Ag2Cu4AsPS8 (Pm)

Ag2Cu4AsPS8 was derived from AgCu2PS4 (Pmn21) by replacing 50% of the P by As in an ordered pattern.

Our DFT code relaxed the cell in HSE06, with our DFT code's soft PAW datasets, plane waves to 420 eV, Gaussian smearing of 0.02 eV, and energies, forces and stresses corrected to twice the k-points along each axis by r2SCAN's change. A copy was also relaxed with r2SCAN (our DFT code) and the machine-learned potential MACE-MPA-0.

Computing times, on virtual CPUs of a shared AMD EPYC server
Method | k-points | One run
HSE06 (our DFT code) | 3×3×3 | 2.3 min on 2 CPUs
r2SCAN (our DFT code) | 4×4×5 | 3.8 min on 1 CPU
mBJ (VASP) | 4×4×5 | not given
mTASK (VASP) | 4×4×5 | not given
r2SCAN0 (VASP) | 2×3×3 | not given
MACE-MPA-0 | n/a | under 1 s on 1 CPU
One run is the wall time to compute the 16-atom cell from scratch, at fixed geometry with those k-points, plus any analysis of its bands, orbitals and charges, which differs between methods. Semilocal runs correct the energies, forces and stresses of HSE06 (our DFT code) for a coarse k-mesh, and a single run's time leaves them out.

The formation energy's elemental references include orthorhombic P and the S8 molecule. The HSE06 k-mesh is coarse, which can put its gap about 0.05 eV off.

Monoclinic, Pm (No. 6), with a = 6.255 Å, b = 7.748 Å, c = 6.393 Å, β = 90.0°
As 1a (0.498, 0, 0.814)
P 1b (0.994, 1/2, 0.186)
S 1a (0.408, 0, 0.147), 1b (0.907, 1/2, 0.874), 1a (0.848, 0, 0.781), 1b (0.323, 1/2, 0.216), 2c (0.371, 0.230, 0.658), 2c (0.873, 0.284, 0.334)
Cu 2c (0.502, 0.251, 0.318), 2c (0.004, 0.255, 0.679)
Ag 1a (0.002, 0, 0.151), 1b (0.503, 1/2, 0.855)

Band gap (eV): HSE06 gives 1.81, r2SCAN gives 0.72
Formation energy (eV/atom): HSE06 gives −0.319, r2SCAN gives −0.308, MACE-MPA-0 gives −0.209
Volume per atom (Å³): HSE06 gives 19.36, r2SCAN gives 18.97, MACE-MPA-0 gives 19.50
Bulk modulus (GPa): MACE-MPA-0 gives 56

In HSE06 the gap is indirect. r2SCAN0 typically makes a semiconductor's gap 0.7 eV too wide. The hybrid r2SCAN0 in the program VASP disagrees on the band gap, giving 2.75 eV. PBEsol in our DFT code disagrees on the bulk modulus, giving 80 GPa.

At 0 K, HSE06 finds no imaginary vibration at the zone centre.